Orthorhombic CsRbPb2Cl6 from first principles

CsRbPb2Cl6 was derived from CsPbBr3 (Pnma) by replacing 50% of the Cs by Rb in an ordered pattern, then replacing Br by Cl.

How was it computed?
PBEsol: plane-wave DFT (our DFT code), gave the structure
HSE06: hybrid DFT (our DFT code), at the PBEsol geometry

Computing times, on virtual CPUs of a shared AMD EPYC server
Method | k-points | One run
PBEsol (our DFT code) | 2×5×1 | 78 s on 1 CPU
r2SCAN (our DFT code) | 2×5×1 | 32 s on 2 CPUs
rMS-RPBEl (VASP) | 2×5×1 | not given
HSE06 (our DFT code) | 1×3×1 | 66 s on 1 CPU
DSH (our DFT code) | 1×3×1 | 2.1 min on 1 CPU
One run is the wall time to compute the 20-atom cell from scratch, at fixed geometry with those k-points, plus any analysis of its bands, orbitals and charges, which differs between methods. One run of DSH (our DFT code) leaves out the run for its permittivity.

Spin-orbit coupling is left out of the properties listed below, though the crystal holds Pb.

Where are the atoms?
The crystal is orthorhombic (Pmn21). Its primitive cell in extended XYZ format, in Å:
20
Lattice="9.0427 0 0 0 4.3951 0 0 0 15.8183" pbc="T T T"
Cl 6.341 1.099 4.501
Cl 2.901 3.296 11.243
Cl 7.223 3.296 12.41
Cl 1.621 1.099 3.334
Cl 7.56 1.099 0.097
Cl 1.398 3.296 15.796
Cl 6.004 3.296 8.007
Cl 3.123 1.099 7.887
Cl 8.841 1.099 9.691
Cl 0.245 3.296 6.131
Cl 4.723 3.296 1.782
Cl 4.276 1.099 14.04
Rb 5.367 1.099 10.66
Rb 8.197 3.296 2.751
Cs 3.699 3.296 5.145
Cs 0.822 1.099 13.054
Pb 7.538 1.099 6.94
Pb 1.57 3.296 8.888
Pb 6.026 3.296 14.849
Pb 2.952 1.099 0.979

What does the calculation predict?
Property | PBEsol | HSE06
Band gap (eV) | 3.14 | 4.19
Formation energy (eV/atom) | −1.552 | n/a
Volume per atom (Å³) | 31.43 | n/a
Bulk modulus (GPa) | 17 | n/a

In PBEsol the gap is indirect; the valence edge is mainly Cl p and Pb s; the conduction edge is mainly Pb p. rMS-RPBEl in the program VASP disagrees on the volume per atom, giving 38.00 Å³. The hybrid DSH in our DFT code disagrees on the band gap, giving 5.42 eV.

What is known of its stability?
At 0 K, PBEsol finds a vibration that is very soft or unstable.